Relaxed structures: Mn2Fe2HfZrSi4

In Mn2Fe2HfZrSi4, a fraction x of the Fe atoms was replaced by Co. Every composition used one cell of 10 atoms with 2 of these sites, and the atoms and the lattice relaxed.

Mn2Fe2HfZrSi4 (C222), spin-polarized, relaxed in r2SCAN+rVV10:
{"group": "C222", "cell": {"a": 5.195, "b": 10.491, "c": 5.197}, "sites": [["Fe", "4k", 0.25, 0.25, 0.7506], ["Hf", "2a", 0, 0, 0], ["Mn", "4k", 0.25, 0.25, 0.2493], ["Si", "4g", 0, 0.3906, 0], ["Si", "4h", 0, 0.1096, 0.5], ["Zr", "2c", 0, 0.5, 0.5]]}

Mn2FeCoHfZrSi4 (P2), spin-polarized, relaxed in PBEsol:
{"group": "P2", "cell": {"a": 5.242, "b": 5.244, "c": 5.588, "beta": 117.92}, "sites": [["Co", "1d", 0.5, 0.25, 0.5], ["Fe", "1b", 0, 0.7508, 0.5], ["Hf", "1a", 0, 0.9987, 0], ["Mn", "1b", 0, 0.2485, 0.5], ["Mn", "1d", 0.5, 0.7506, 0.5], ["Si", "2e", 0.1202, 0.4973, 0.2357], ["Si", "2e", 0.3857, 0.0027, 0.7652], ["Zr", "1c", 0.5, 0.5013, 0]]}

Mn2FeCoHfZrSi4 (P2), spin-polarized, relaxed in r2SCAN+rVV10:
{"group": "P2", "cell": {"a": 5.229, "b": 5.226, "c": 5.759, "beta": 116.99}, "sites": [["Co", "1d", 0.5, 0.2497, 0.5], ["Fe", "1b", 0, 0.7505, 0.5], ["Hf", "1a", 0, 0.998, 0], ["Mn", "1b", 0, 0.2491, 0.5], ["Mn", "1d", 0.5, 0.7509, 0.5], ["Si", "2e", 0.1133, 0.4976, 0.225], ["Si", "2e", 0.3887, 0.0024, 0.7756], ["Zr", "1c", 0.5, 0.5018, 0]]}

Mn2FeCoHfZrSi4 (P2), spin-polarized, relaxed in HSE06 (doubtful):
{"group": "P2", "cell": {"a": 5.268, "b": 5.267, "c": 5.944, "beta": 116.28}, "sites": [["Co", "1d", 0.5, 0.2495, 0.5], ["Fe", "1b", 0, 0.7505, 0.5], ["Hf", "1a", 0, 0.999, 0], ["Mn", "1b", 0, 0.2499, 0.5], ["Mn", "1d", 0.5, 0.7503, 0.5], ["Si", "2e", 0.1058, 0.4995, 0.2141], ["Si", "2e", 0.3915, 0.0006, 0.7861], ["Zr", "1c", 0.5, 0.5006, 0]]}

Mn2Co2HfZrSi4 (C222), relaxed in PBEsol:
{"group": "C222", "cell": {"a": 5.385, "b": 9.287, "c": 5.386}, "sites": [["Co", "4k", 0.25, 0.25, 0.7506], ["Hf", "2a", 0, 0, 0], ["Mn", "4k", 0.25, 0.25, 0.2493], ["Si", "4g", 0, 0.3736, 0], ["Si", "4h", 0, 0.1268, 0.5], ["Zr", "2c", 0, 0.5, 0.5]]}

Mn2Co2HfZrSi4 (C222), relaxed in r2SCAN+rVV10:
{"group": "C222", "cell": {"a": 5.428, "b": 9.183, "c": 5.429}, "sites": [["Co", "4k", 0.25, 0.25, 0.7506], ["Hf", "2a", 0, 0, 0], ["Mn", "4k", 0.25, 0.25, 0.2492], ["Si", "4g", 0, 0.3715, 0], ["Si", "4h", 0, 0.129, 0.5], ["Zr", "2c", 0, 0.5, 0.5]]}
